Relaxed structures: PbB2SiO6

In PbB2SiO6, one Pb atom in 4 was replaced by Li, In or Sb. All runs used one cell of 40 atoms, in which the atoms and the lattice relaxed.

PbB2SiO6 (R-3), relaxed in PBE (VASP):
{"group": "R-3", "cell": {"a": 4.744, "c": 16.496}, "sites": [["B", "6c", 0, 0, 0.2746], ["O", "18f", 0.0108, 0.5886, 0.397], ["Pb", "3b", 0, 0, 0.5], ["Si", "3a", 0, 0, 0]]}

Li substituting for Pb in PbB2SiO6 (R-3), 1 in 4, relaxed in PBE (VASP):
{"group": "R3", "cell": {"a": 9.434, "c": 16.217}, "sites": [["B", "3a", 0, 0, 0.2726], ["B", "3a", 0, 0, 0.727], ["B", "9b", 0.0041, 0.501, 0.2739], ["B", "9b", 0.1671, 0.83, 0.0622], ["Li", "3a", 0, 0, 0.4529], ["O", "9b", 0.0041, 0.2077, 0.6042], ["O", "9b", 0.0055, 0.7083, 0.6048], ["O", "9b", 0.0376, 0.1613, 0.268], ["O", "9b", 0.043, 0.8693, 0.0662], ["O", "9b", 0.0431, 0.3703, 0.0655], ["O", "9b", 0.1348, 0.6705, 0.0655], ["O", "9b", 0.1618, 0.1229, 0.7334], ["O", "9b", 0.1726, 0.0446, 0.9358], ["Pb", "9b", 0.0025, 0.5006, 0.5018], ["Si", "3a", 0, 0, 0.0011], ["Si", "9b", 0.1663, 0.3345, 0.3337]]}

In substituting for Pb in PbB2SiO6 (R-3), 1 in 4, spin-polarized, relaxed in PBE (VASP):
{"group": "R-3", "cell": {"a": 9.466, "c": 16.353}, "sites": [["B", "6c", 0, 0, 0.2748], ["B", "18f", 0.001, 0.5013, 0.2735], ["In", "3b", 0, 0, 0.5], ["O", "18f", 0.0049, 0.708, 0.6047], ["O", "18f", 0.0056, 0.2085, 0.5997], ["O", "18f", 0.0395, 0.1615, 0.2697], ["O", "18f", 0.045, 0.8722, 0.0642], ["Pb", "9d", 0, 0.5, 0.5], ["Si", "3a", 0, 0, 0], ["Si", "9e", 0, 0.5, 0]]}

Sb substituting for Pb in PbB2SiO6 (R-3), 1 in 4, spin-polarized, relaxed in PBE (VASP):
{"group": "R3", "cell": {"a": 9.432, "c": 16.693}, "sites": [["B", "3a", 0, 0, 0.2751], ["B", "3a", 0, 0, 0.7261], ["B", "9b", 0.0009, 0.5016, 0.2758], ["B", "9b", 0.166, 0.3342, 0.0587], ["O", "9b", 0.0047, 0.7068, 0.6059], ["O", "9b", 0.0061, 0.2059, 0.6041], ["O", "9b", 0.0374, 0.1617, 0.2702], ["O", "9b", 0.0401, 0.3688, 0.062], ["O", "9b", 0.0432, 0.8703, 0.0637], ["O", "9b", 0.1335, 0.6727, 0.0638], ["O", "9b", 0.1617, 0.1243, 0.731], ["O", "9b", 0.1729, 0.0432, 0.9374], ["Pb", "9b", 0.1666, 0.8333, 0.834], ["Sb", "3a", 0, 0, 0.5006], ["Si", "3a", 0, 0, 0.0006], ["Si", "9b", 0.1667, 0.3333, 0.334]]}
